Relaxed structures: TlO4Cl

Biaxial strain was applied to TlO4Cl in the (001) plane. Positive strain is tensile. The atoms and the rest of the lattice relaxed, so that the only stress is the imposed one.

TlO4Cl (F-43m), unstable to distortion according to a learned potential, relaxed in PBE (Quantum ESPRESSO):
{"group": "F-43m", "cell": {"a": 7.803}, "sites": [["Cl", "4a", 0, 0, 0], ["O", "16e", 0.1089, 0.1089, 0.8911], ["Tl", "4b", 0, 0, 0.5]]}

TlO4Cl (F-43m), unstable to distortion according to a learned potential, relaxed in LDA (SIESTA):
{"group": "F-43m", "cell": {"a": 7.289}, "sites": [["Cl", "4a", 0, 0, 0], ["O", "16e", 0.117, 0.117, 0.883], ["Tl", "4b", 0, 0, 0.5]]}

TlO4Cl (F-43m), -1.5% biaxial strain in the (001) plane, relaxed in PBE (Quantum ESPRESSO):
{"group": "I-4m2", "cell": {"a": 5.435, "c": 7.932}, "sites": [["Cl", "2a", 0, 0, 0], ["O", "8i", 0, 0.2211, 0.8929], ["Tl", "2b", 0, 0, 0.5]]}

TlO4Cl (F-43m), -1.5% biaxial strain in the (001) plane, relaxed in LDA (SIESTA):
{"group": "I-4m2", "cell": {"a": 5.076, "c": 7.375}, "sites": [["Cl", "2a", 0, 0, 0], ["O", "8i", 0, 0.2371, 0.8842], ["Tl", "2b", 0, 0, 0.5]]}

TlO4Cl (F-43m), +1.5% biaxial strain in the (001) plane, relaxed in PBE (Quantum ESPRESSO):
{"group": "I-4m2", "cell": {"a": 5.601, "c": 7.687}, "sites": [["Cl", "2a", 0, 0, 0], ["O", "8i", 0, 0.2146, 0.8894], ["Tl", "2b", 0, 0, 0.5]]}

TlO4Cl (F-43m), +1.5% biaxial strain in the (001) plane, relaxed in LDA (SIESTA):
{"group": "I-4m2", "cell": {"a": 5.231, "c": 7.211}, "sites": [["Cl", "2a", 0, 0, 0], ["O", "8i", 0, 0.2308, 0.8819], ["Tl", "2b", 0, 0, 0.5]]}

TlO4Cl (F-43m), +3% biaxial strain in the (001) plane, relaxed in PBE (Quantum ESPRESSO):
{"group": "I-4m2", "cell": {"a": 5.684, "c": 7.588}, "sites": [["Cl", "2a", 0, 0, 0], ["O", "8i", 0, 0.2115, 0.8879], ["Tl", "2b", 0, 0, 0.5]]}

TlO4Cl (F-43m), +3% biaxial strain in the (001) plane, relaxed in LDA (SIESTA):
{"group": "I-4m2", "cell": {"a": 5.308, "c": 7.142}, "sites": [["Cl", "2a", 0, 0, 0], ["O", "8i", 0, 0.2277, 0.8807], ["Tl", "2b", 0, 0, 0.5]]}

TlO4Cl (F-43m), +3% biaxial strain in the (001) plane, other dimensions held, relaxed in PBE (Quantum ESPRESSO):
{"group": "I-4m2", "cell": {"a": 5.684, "c": 7.804}, "sites": [["Cl", "2a", 0, 0, 0], ["O", "8i", 0, 0.2115, 0.891], ["Tl", "2b", 0, 0, 0.5]]}

TlO4Cl (F-43m), +3% biaxial strain in the (001) plane, other dimensions held, relaxed in LDA (SIESTA):
{"group": "I-4m2", "cell": {"a": 5.308, "c": 7.288}, "sites": [["Cl", "2a", 0, 0, 0], ["O", "8i", 0, 0.2276, 0.8829], ["Tl", "2b", 0, 0, 0.5]]}
